Relaxed structures: Mg

Biaxial strain was applied to pure Mg in the (0001) plane. Positive strain is tensile. The atoms and the rest of the lattice relaxed, so that the only stress is the imposed one.

Mg (P63/mmc), -3% biaxial strain in the (0001) plane, relaxed in PBEsol (our DFT code):
{"group": "P6_3/mmc", "cell": {"a": 3.086, "c": 5.309}, "sites": [["Mg", "2c", "1/3", "2/3", 0.25]]}

Mg (P63/mmc), -3% biaxial strain in the (0001) plane, relaxed in PBE (VASP):
{"group": "P6_3/mmc", "cell": {"a": 3.104, "c": 5.35}, "sites": [["Mg", "2c", "1/3", "2/3", 0.25]]}

Mg (P63/mmc), -3% biaxial strain in the (0001) plane, relaxed in r2SCAN (our DFT code):
{"group": "P6_3/mmc", "cell": {"a": 3.086, "c": 5.302}, "sites": [["Mg", "2c", "1/3", "2/3", 0.25]]}

Mg (P63/mmc), -1.5% biaxial strain in the (0001) plane, relaxed in PBEsol (our DFT code):
{"group": "P6_3/mmc", "cell": {"a": 3.134, "c": 5.255}, "sites": [["Mg", "2c", "1/3", "2/3", 0.25]]}

Mg (P63/mmc), -1.5% biaxial strain in the (0001) plane, relaxed in PBE (VASP):
{"group": "P6_3/mmc", "cell": {"a": 3.152, "c": 5.289}, "sites": [["Mg", "2c", "1/3", "2/3", 0.25]]}

Mg (P63/mmc), -1.5% biaxial strain in the (0001) plane, relaxed in r2SCAN (our DFT code):
{"group": "P6_3/mmc", "cell": {"a": 3.134, "c": 5.21}, "sites": [["Mg", "2c", "1/3", "2/3", 0.25]]}

Mg (P63/mmc), +1.5% biaxial strain in the (0001) plane, relaxed in PBE (VASP):
{"group": "P6_3/mmc", "cell": {"a": 3.248, "c": 5.131}, "sites": [["Mg", "2c", "1/3", "2/3", 0.25]]}

Mg (P63/mmc), +3% biaxial strain in the (0001) plane, relaxed in PBEsol (our DFT code):
{"group": "P6_3/mmc", "cell": {"a": 3.277, "c": 5.045}, "sites": [["Mg", "2c", "1/3", "2/3", 0.25]]}

Mg (P63/mmc), +3% biaxial strain in the (0001) plane, relaxed in PBE (VASP):
{"group": "P6_3/mmc", "cell": {"a": 3.296, "c": 5.062}, "sites": [["Mg", "2c", "1/3", "2/3", 0.25]]}

Mg (P63/mmc), +3% biaxial strain in the (0001) plane, relaxed in r2SCAN (our DFT code):
{"group": "P6_3/mmc", "cell": {"a": 3.277, "c": 5.052}, "sites": [["Mg", "2c", "1/3", "2/3", 0.25]]}

Mg (P63/mmc), +3% biaxial strain in the (0001) plane, other dimensions held, relaxed in PBEsol (our DFT code):
{"group": "P6_3/mmc", "cell": {"a": 3.277, "c": 5.139}, "sites": [["Mg", "2c", "1/3", "2/3", 0.25]]}

Mg (P63/mmc), +3% biaxial strain in the (0001) plane, other dimensions held, relaxed in PBE (VASP):
{"group": "P6_3/mmc", "cell": {"a": 3.296, "c": 5.161}, "sites": [["Mg", "2c", "1/3", "2/3", 0.25]]}

Mg (P63/mmc), +3% biaxial strain in the (0001) plane, other dimensions held, relaxed in r2SCAN (our DFT code):
{"group": "P6_3/mmc", "cell": {"a": 3.277, "c": 5.152}, "sites": [["Mg", "2c", "1/3", "2/3", 0.25]]}
